Relaxed structures: K2TlFeO4

In K2TlFeO4, a fraction x of the K atoms was replaced by Rb. Every composition used one cell of 8 atoms with 2 of these sites, and the atoms and the lattice relaxed.

K2TlFeO4 (I-4), spin-polarized, not the ground state, relaxed in PBEsol (VASP):
{"group": "I-4", "cell": {"a": 5.928, "c": 7.832}, "sites": [["Fe", "2c", 0, 0.5, 0.25], ["K", "2a", 0, 0, 0], ["K", "2d", 0, 0.5, 0.75], ["O", "8g", 0.1605, 0.7245, 0.3656], ["Tl", "2b", 0, 0, 0.5]]}

K2TlFeO4 (I-4), spin-polarized, not the ground state, relaxed in N12 (VASP):
{"group": "I-4", "cell": {"a": 5.854, "c": 8.185}, "sites": [["Fe", "2c", 0, 0.5, 0.25], ["K", "2a", 0, 0, 0], ["K", "2d", 0, 0.5, 0.75], ["O", "8g", 0.1576, 0.7249, 0.3649], ["Tl", "2b", 0, 0, 0.5]]}

K2TlFeO4 (I-4), spin-polarized, not the ground state, relaxed in HSE06 (VASP):
{"group": "I-4", "cell": {"a": 5.889, "c": 8.162}, "sites": [["Fe", "2c", 0, 0.5, 0.25], ["K", "2a", 0, 0, 0], ["K", "2d", 0, 0.5, 0.75], ["O", "8g", 0.1547, 0.7278, 0.3676], ["Tl", "2b", 0, 0, 0.5]]}

K2TlFeO4 (I-4), spin-polarized, not the ground state, relaxed in PBEsol+U (SIESTA):
{"group": "I-4", "cell": {"a": 5.957, "c": 7.762}, "sites": [["Fe", "2c", 0, 0.5, 0.25], ["K", "2a", 0, 0, 0], ["K", "2d", 0, 0.5, 0.75], ["O", "8g", 0.1654, 0.7248, 0.3666], ["Tl", "2b", 0, 0, 0.5]]}

RbKTlFeO4 (I-4), spin-polarized, not the ground state, relaxed in PBEsol (VASP):
{"group": "I-4", "cell": {"a": 5.989, "c": 8.006}, "sites": [["Fe", "2c", 0, 0.5, 0.25], ["K", "2d", 0, 0.5, 0.75], ["O", "8g", 0.1509, 0.7309, 0.3592], ["Rb", "2a", 0, 0, 0], ["Tl", "2b", 0, 0, 0.5]]}

RbKTlFeO4 (I-4), spin-polarized, not the ground state, relaxed in N12 (VASP):
{"group": "I-4", "cell": {"a": 5.914, "c": 8.369}, "sites": [["Fe", "2c", 0, 0.5, 0.25], ["K", "2d", 0, 0.5, 0.75], ["O", "8g", 0.1473, 0.7312, 0.3595], ["Rb", "2a", 0, 0, 0], ["Tl", "2b", 0, 0, 0.5]]}

RbKTlFeO4 (I-4), spin-polarized, not the ground state, relaxed in HSE06 (VASP):
{"group": "I-4", "cell": {"a": 5.95, "c": 8.338}, "sites": [["Fe", "2c", 0, 0.5, 0.25], ["K", "2d", 0, 0.5, 0.75], ["O", "8g", 0.1446, 0.7335, 0.3628], ["Rb", "2a", 0, 0, 0], ["Tl", "2b", 0, 0, 0.5]]}

RbKTlFeO4 (I-4), spin-polarized, not the ground state, relaxed in PBEsol+U (SIESTA):
{"group": "I-4", "cell": {"a": 6.017, "c": 7.962}, "sites": [["Fe", "2c", 0, 0.5, 0.25], ["K", "2d", 0, 0.5, 0.75], ["O", "8g", 0.1556, 0.7315, 0.3601], ["Rb", "2a", 0, 0, 0], ["Tl", "2b", 0, 0, 0.5]]}

Rb2TlFeO4 (I-4), spin-polarized, not the ground state, relaxed in PBEsol (VASP):
{"group": "I-4", "cell": {"a": 6.105, "c": 7.873}, "sites": [["Fe", "2c", 0, 0.5, 0.25], ["O", "8g", 0.143, 0.7244, 0.3669], ["Rb", "2a", 0, 0, 0], ["Rb", "2d", 0, 0.5, 0.75], ["Tl", "2b", 0, 0, 0.5]]}

Rb2TlFeO4 (I-4), spin-polarized, not the ground state, relaxed in HSE06 (VASP):
{"group": "I-4", "cell": {"a": 6.066, "c": 8.214}, "sites": [["Fe", "2c", 0, 0.5, 0.25], ["O", "8g", 0.1365, 0.7282, 0.3684], ["Rb", "2a", 0, 0, 0], ["Rb", "2d", 0, 0.5, 0.75], ["Tl", "2b", 0, 0, 0.5]]}

Rb2TlFeO4 (I-4), spin-polarized, not the ground state, relaxed in PBEsol+U (SIESTA):
{"group": "I-4", "cell": {"a": 6.128, "c": 7.864}, "sites": [["Fe", "2c", 0, 0.5, 0.25], ["O", "8g", 0.1476, 0.7252, 0.3675], ["Rb", "2a", 0, 0, 0], ["Rb", "2d", 0, 0.5, 0.75], ["Tl", "2b", 0, 0, 0.5]]}
